Relaxed structures: TaNbWSi6

In TaNbWSi6, one Si atom in 24 (next to 1 Nb, 9 Si, 1 Ta and 3 W) was replaced by Ga, Ge or In. All runs used one cell of 36 atoms, in which the atoms and the lattice relaxed.

TaNbWSi6 (P2), relaxed in PBEsol:
{"group": "P2", "cell": {"a": 4.7, "b": 6.524, "c": 4.728, "beta": 119.8}, "sites": [["Nb", "1d", 0.5, 0.6675, 0.5], ["Si", "2e", 0.162, 0.6649, 0.8425], ["Si", "2e", 0.1621, 0.3335, 0.3222], ["Si", "2e", 0.3197, 0.0016, 0.1587], ["Ta", "1b", 0, 0.0001, 0.5], ["W", "1c", 0.5, 0.3324, 0]]}

Ga substituting for Si (next to 1 Nb, 9 Si, 1 Ta and 3 W) in TaNbWSi6 (P2), 1 in 24, relaxed in PBEsol:
36
Lattice="4.7407 -6.5287 -0.0121 -4.7367 -6.5259 0.0192 0.0271 0.0044 -8.1766" pbc="T T T"
Ta -2.325 -6.571 -8.149
Si -1.117 -10.874 -7.499
Si 1.153 -8.716 -7.504
Si -1.131 -4.357 -7.513
Si 1.142 -2.193 -7.519
Si 0.04 -13.03 -6.874
Si 0.036 -6.514 -6.869
W 1.202 -10.88 -6.088
Nb -1.167 -8.687 -6.123
W 1.207 -4.356 -6.136
Nb -1.161 -2.165 -6.13
Si -2.36 -6.515 -5.373
Si 2.387 -6.512 -5.399
Si 1.254 -2.187 -4.754
Si -1.204 -10.87 -4.74
Si 1.264 -8.709 -4.75
Si -1.213 -4.346 -4.745
Ta -4.722 -6.523 -4.067
Ta 0.016 -6.529 -4.09
Si 1.24 -10.864 -3.409
Si -1.235 -8.706 -3.415
Si 1.236 -4.348 -3.431
Si -1.23 -2.182 -3.426
Si -2.355 -6.503 -2.758
Si 2.388 -6.51 -2.8
W -1.208 -10.885 -2.053
Nb 1.192 -8.653 -2.061
W -1.141 -4.353 -2.058
Nb 1.193 -2.166 -2.047
Si -0.005 -6.515 -1.293
Si 4.729 -6.518 -1.313
Ga 1.182 -10.879 -0.676
Si -1.104 -8.738 -0.654
Si 1.148 -4.351 -0.668
Si -1.136 -2.195 -0.66
Ta 2.369 -6.531 -0.004

Ge substituting for Si (next to 1 Nb, 9 Si, 1 Ta and 3 W) in TaNbWSi6 (P2), 1 in 24, relaxed in PBEsol:
36
Lattice="4.7383 -6.5307 -0.0149 -4.7361 -6.5292 0.0182 0.0286 0.002 -8.172" pbc="T T T"
Ta -2.33 -6.546 -8.155
Si -1.14 -10.881 -7.485
Si 1.153 -8.695 -7.487
Si -1.096 -4.358 -7.497
Si 1.153 -2.189 -7.514
Si 0.034 -13.045 -6.861
Si 0.033 -6.517 -6.86
W 1.204 -10.886 -6.108
Nb -1.162 -8.696 -6.121
W 1.21 -4.359 -6.134
Nb -1.163 -2.169 -6.127
Si -2.357 -6.519 -5.379
Si 2.386 -6.516 -5.398
Si 1.255 -2.187 -4.753
Si -1.204 -10.877 -4.736
Si 1.259 -8.71 -4.749
Si -1.209 -4.35 -4.746
Ta -4.721 -6.527 -4.064
Ta 0.015 -6.528 -4.086
Si 1.245 -10.873 -3.445
Si -1.228 -8.714 -3.416
Si 1.238 -4.35 -3.431
Si -1.225 -2.186 -3.422
Si -2.35 -6.515 -2.769
Si 2.382 -6.518 -2.794
Nb 1.192 -8.686 -2.054
W -1.197 -10.89 -2.045
W -1.155 -4.358 -2.05
Nb 1.193 -2.171 -2.049
Si -0.001 -6.52 -1.303
Si 4.713 -6.546 -1.33
Ge 1.159 -10.884 -0.671
Si -1.121 -8.725 -0.657
Si 1.15 -4.354 -0.673
Si -1.129 -2.196 -0.657
Ta 2.37 -6.532 -0.009

In substituting for Si (next to 1 Nb, 9 Si, 1 Ta and 3 W) in TaNbWSi6 (P2), 1 in 24, relaxed in PBEsol:
36
Lattice="4.7644 -6.5575 -0.0092 -4.7553 -6.5509 0.0264 0.0308 0.0107 -8.211" pbc="T T T"
Ta -2.304 -6.651 -8.155
Si -1.167 -10.915 -7.482
Si 1.162 -8.697 -7.476
Si -1.095 -4.386 -7.526
Si 1.14 -2.206 -7.55
Si 0.05 -13.076 -6.895
Si 0.048 -6.532 -6.885
W 1.219 -4.37 -6.16
Nb -1.16 -2.169 -6.156
W 1.206 -10.919 -6.066
Nb -1.17 -8.709 -6.14
Si -2.37 -6.538 -5.382
Si 2.41 -6.53 -5.419
Si 1.282 -8.727 -4.767
Si -1.213 -4.358 -4.765
Si 1.262 -2.19 -4.773
Si -1.197 -10.904 -4.742
Ta 0.022 -6.553 -4.107
Ta -4.736 -6.542 -4.077
Si 1.239 -4.36 -3.453
Si 1.261 -10.891 -3.447
Si -1.239 -8.729 -3.421
Si -1.23 -2.184 -3.444
Si -2.358 -6.525 -2.759
Si 2.401 -6.524 -2.829
W -1.244 -10.929 -2.071
Nb 1.2 -8.634 -2.093
W -1.102 -4.368 -2.089
Nb 1.206 -2.178 -2.056
Si 4.704 -6.604 -1.338
Si -0.007 -6.54 -1.287
In 1.199 -10.927 -0.674
Si -1.091 -8.794 -0.651
Si 1.162 -4.374 -0.682
Si -1.15 -2.22 -0.66
Ta 2.382 -6.561 -0.003
